Gd3Pb7 (Cmmm)

This crystal was built from Gd3Sn7 (Cmmm) by replacing Sn by Pb.

PBEsol: plane-wave DFT, gave the structure
HSE06: hybrid DFT, relaxed for itself
MACE-MPA-0: machine-learned potential, relaxed for itself

Computing times, on virtual CPUs of a shared AMD EPYC server
Method | k-points | One run
PBEsol | 7×7×7 | 98 s on 2 CPUs
r2SCAN | 7×7×7 | 90 s on 2 CPUs
HSE06 | 7×7×7 | 1.9 min on 16 CPUs
HSEsol | 7×7×7 | 1.7 min on 16 CPUs
MACE-MPA-0 | n/a | under 1 s on 1 CPU
One run is the wall time to compute the 10-atom cell from scratch, at fixed geometry with those k-points, plus any analysis of its bands, orbitals and charges, which differs between methods.

PBEsol: Without U the 4f levels lie too near the Fermi level. HSE06: An open 4f shell can settle in one of several states, which need not be the lowest. HSE06 tends to make a metal's bands too wide and its moments too large, so a GGA is often nearer to measurement. The density of states is a broadened average over interpolated bands, and can be 20% or more from the value at the Fermi level itself. Bulk Gd3Pb7 was computed with parallel spins. At its relaxed geometry under PBEsol, the lower of two antiparallel starts ends within 15 meV per magnetic atom, so the true order is left open.

{"space_group": "Cmmm (No. 65)", "abc_angstrom": [4.533, 26.799, 4.582], "angles": [90, 90, 90], "sites": [["Pb", "2c", 0, 0.5, 0.5], ["Pb", "4i", 0, 0.2093, 0], ["Pb", "4i", 0, 0.4022, 0], ["Pb", "4j", 0, 0.0973, 0.5], ["Gd", "2a", 0, 0, 0], ["Gd", "4j", 0, 0.3087, 0.5]]}

Property | PBEsol | HSE06 | MACE-MPA-0
Formation energy (eV/atom) | −0.433 | −0.432 | −0.363
Spin moment per atom (μB) | 2.10 | 2.15 | n/a
Volume per atom (Å³) | 27.83 | 28.77 | 29.48
Bulk modulus (GPa) | 55 | n/a | 47
Density of states at E_F (states/eV per atom) | 0.63 | 0.38 | n/a
Shear modulus (GPa) | 26 | n/a | 23

It has no band gap in PBEsol, and the states at the Fermi level are mainly Gd f and Pb p. It has none in HSE06 or HSEsol either.

At 0 K, PBEsol finds no imaginary vibration at the zone centre.